Computed properties of Cr6CoRh (P-4m2)

This crystal was derived from Cr3Rh (Pm-3n) by making a 2 + 2 superlattice of Rh and Co (001) planes.

Method
r2SCAN: meta-GGA DFT (VASP), gave the structure
PBEsol: plane-wave DFT (VASP), relaxed for itself
MACE-MPA-0: machine-learned potential, relaxed for itself

Computing times, on virtual CPUs of a shared AMD EPYC server
Method | k-points | One run
r2SCAN (VASP) | 7×7×4 | not given
PBEsol (VASP) | 7×7×4 | not given
MS0 (VASP) | 7×7×4 | not given
MACE-MPA-0 | n/a | under 1 s on 1 CPU
PBEsol+DMFT (w2dynamics) | 8×8×4 | 21 min on 16 CPUs
One run is the wall time to compute the 16-atom cell from scratch, at fixed geometry with those k-points, plus any analysis of its bands, orbitals and charges, which differs between methods. DMFT's k-points and times are for primitive cells, which can have fewer atoms, and one run covers its bands and all the iterations of its loop.

r2SCAN tends to overstate a metal's moments. The density of states is a broadened average over interpolated bands, and can be 20% or more from the value at the Fermi level itself. Bulk Cr6CoRh (2 + 2 superlattice) was computed with parallel spins. At its relaxed geometry under PBEsol, one antiparallel start ends about 20 meV per magnetic atom higher, and no other order was tried. That test may not hold for r2SCAN, which finds much larger moments.

Properties
Formation energy (eV/atom): PBEsol gives 0.050, MACE-MPA-0 gives 0.074
Spin moment per atom (μB): PBEsol gives 0.14
Volume per atom (Å³): PBEsol gives 11.43, MACE-MPA-0 gives 12.03
Bulk modulus (GPa): MACE-MPA-0 gives 162
Density of states within 0.4 eV of E_F (states/eV per atom): PBEsol gives 1.37

Dynamical mean-field theory (PBEsol+DMFT in w2dynamics; U = 7.3 eV and J = 0.88 eV on Co d; U = 4.5 eV and J = 0.7 eV on Cr d; U = 4.5 eV and J = 0.67 eV on Rh d) describes the paramagnet at 600 K. Such results depend on U and J. The paramagnet is a Fermi liquid. It has a mass enhancement of 1.6 and no large unscreened d moment.

Stability
At 0 K, MACE-MPA-0 finds no imaginary vibration in a supercell of 64 atoms. In r2SCAN it is unstable against its elements.

Structure
Tetragonal, P-4m2 (No. 115), with a = 4.569 Å, c = 9.156 Å
Cr 4j (0.241, 0, 0.118), 4j (0, 0.251, 0.366), 2f (1/2, 1/2, 0.245), 1b (1/2, 1/2, 0), 1c (1/2, 1/2, 1/2)
Co 2g (0, 1/2, 0.118)
Rh 2g (1/2, 0, 0.377)